Ca4Zr3O10 (I4/mmm)

Ca4Zr3O10 was derived from Sr4Zr3O10 (I4/mmm) by replacing Sr by Ca.

Method
We optimised the atoms and lattice with plane-wave r2SCAN in VASP, keeping the symmetry. We then ran the hybrid HSE06 (VASP) on the result. For comparison we relaxed it with PBEsol (VASP).

Computing times, on virtual CPUs of a shared Intel Xeon server
Method | k-points | One run
r2SCAN (VASP) | 5×5×5 | 5.2 min on 2 CPUs
PBEsol (VASP) | 5×5×5 | 5 min on 1 CPU
HSE06 (VASP) | 3×3×3 | 6.4 min on 16 CPUs
RS-DDH (VASP) | 3×3×3 | 6.3 min on 16 CPUs
One run is the wall time to compute the 17-atom cell from scratch, at fixed geometry with those k-points, plus any analysis of its bands, orbitals and charges, which differs between methods. One run of RS-DDH (VASP) leaves out the run for its permittivity.

A machine-learned potential finds that this structure, once disturbed, distorts and gains at least 85 meV per atom. Optical values are for the mean permittivity over polarisations, from direct transitions, broadened by 0.1 eV or more, and lack excitons, local fields and phonons. They have a k-mesh of their own (8×8×8), which can leave them a few per cent off. For HSE06 they come from the transitions of r2SCAN, all moved by the difference between the direct gaps, which can jump by a few tenths of an eV where that gap changes its k-point or its bands. The onset of absorption is not the band gap. In tests on known crystals, it was typically 23% too low in PBEsol and 8% too low in r2SCAN, but 9% too high with the hybrid HSE06.

Structure
The crystal is tetragonal (I4/mmm). Its primitive cell in POSCAR format:
Ca4Zr3O10
1.0
0 0 4.1114
-4.1114 0 0
2.0557 -14.1917 2.0557
O Ca Zr
10 4 3
Direct
0.5 0 0
0 0.5 0
0.0724 0.9276 0.8552
0.9276 0.0724 0.1448
0.2182 0.7818 0.5636
0.7818 0.2182 0.4364
0.6443 0.8557 0.7114
0.3557 0.1443 0.2886
0.1443 0.3557 0.7114
0.8557 0.6443 0.2886
0.2953 0.7047 0.4094
0.7047 0.2953 0.5906
0.4296 0.5704 0.1408
0.5704 0.4296 0.8592
0 0 0
0.1462 0.8538 0.7077
0.8538 0.1462 0.2923

Stability
At 0 K, PBEsol finds it unstable, with imaginary vibration at the zone centre (down to 171i cm⁻¹).

Properties
Property | r2SCAN | HSE06 | PBEsol
Band gap (eV) | 3.68 | 4.68 | 3.07
Formation energy (eV/atom) | −3.424 | n/a | −3.207
Volume per atom (Å³) | 14.11 | n/a | 13.95
Onset of strong absorption (10 per μm), in eV | 4.82 | 5.87 | 4.19

In r2SCAN the gap is indirect; the valence edge is mainly O p; the conduction edge is mainly Zr d.